Relaxed structures: LaFe4Sb12

The amount of Ru in LaFe4Sb12 was varied, by putting it in place of one Fe atom in cells of 34 and 17 atoms. In each cell the atoms and the lattice relaxed.

Ru substituting for Fe in LaFe4Sb12 (Im-3), 12.5% Ru, spin-polarized, relaxed in PBEsol (VASP):
{"group": "R-3", "cell": {"a": 12.854, "c": 15.713}, "sites": [["Fe", "3b", 0, 0, 0.5], ["Fe", "9d", 0, 0.5, 0.5], ["Fe", "9e", 0, 0.5, 0], ["La", "6c", 0, 0, 0.2472], ["Ru", "3a", 0, 0, 0], ["Sb", "18f", 0.0023, 0.1682, 0.5841], ["Sb", "18f", 0.0038, 0.1745, 0.0851], ["Sb", "18f", 0.0551, 0.6092, 0.8597], ["Sb", "18f", 0.0564, 0.6101, 0.3599]]}

Ru substituting for Fe in LaFe4Sb12 (Im-3), 12.5% Ru, spin-polarized, relaxed in MS2 (VASP):
{"group": "R-3", "cell": {"a": 12.859, "c": 15.724}, "sites": [["Fe", "3b", 0, 0, 0.5], ["Fe", "9d", 0, 0.5, 0.5], ["Fe", "9e", 0, 0.5, 0], ["La", "6c", 0, 0, 0.2468], ["Ru", "3a", 0, 0, 0], ["Sb", "18f", 0.0034, 0.1693, 0.5842], ["Sb", "18f", 0.0048, 0.1751, 0.085], ["Sb", "18f", 0.0548, 0.6086, 0.859], ["Sb", "18f", 0.0558, 0.6091, 0.3589]]}

Ru substituting for Fe in LaFe4Sb12 (Im-3), 25% Ru, spin-polarized, relaxed in PBEsol (VASP):
{"group": "R-3", "cell": {"a": 12.898, "c": 7.867}, "sites": [["Fe", "9d", 0, 0.5, 0.5], ["La", "3a", 0, 0, 0], ["Ru", "3b", 0, 0, 0.5], ["Sb", "18f", 0.0033, 0.1739, 0.3292], ["Sb", "18f", 0.0561, 0.6098, 0.7801]]}

Ru substituting for Fe in LaFe4Sb12 (Im-3), 25% Ru, spin-polarized, relaxed in MS2 (VASP):
{"group": "R-3", "cell": {"a": 12.907, "c": 7.88}, "sites": [["Fe", "9d", 0, 0.5, 0.5], ["La", "3a", 0, 0, 0], ["Ru", "3b", 0, 0, 0.5], ["Sb", "18f", 0.0046, 0.1743, 0.3291], ["Sb", "18f", 0.0552, 0.6087, 0.782]]}

Ru substituting for Fe in LaFe4Sb12 (Im-3), 25% Ru, spin-polarized, relaxed in PBE (CP2K):
{"group": "R-3", "cell": {"a": 13.19, "c": 8.049}, "sites": [["Fe", "9d", 0, 0.5, 0.5], ["La", "3a", 0, 0, 0], ["Ru", "3b", 0, 0, 0.5], ["Sb", "18f", 0.0042, 0.1734, 0.3281], ["Sb", "18f", 0.0564, 0.6091, 0.7815]]}
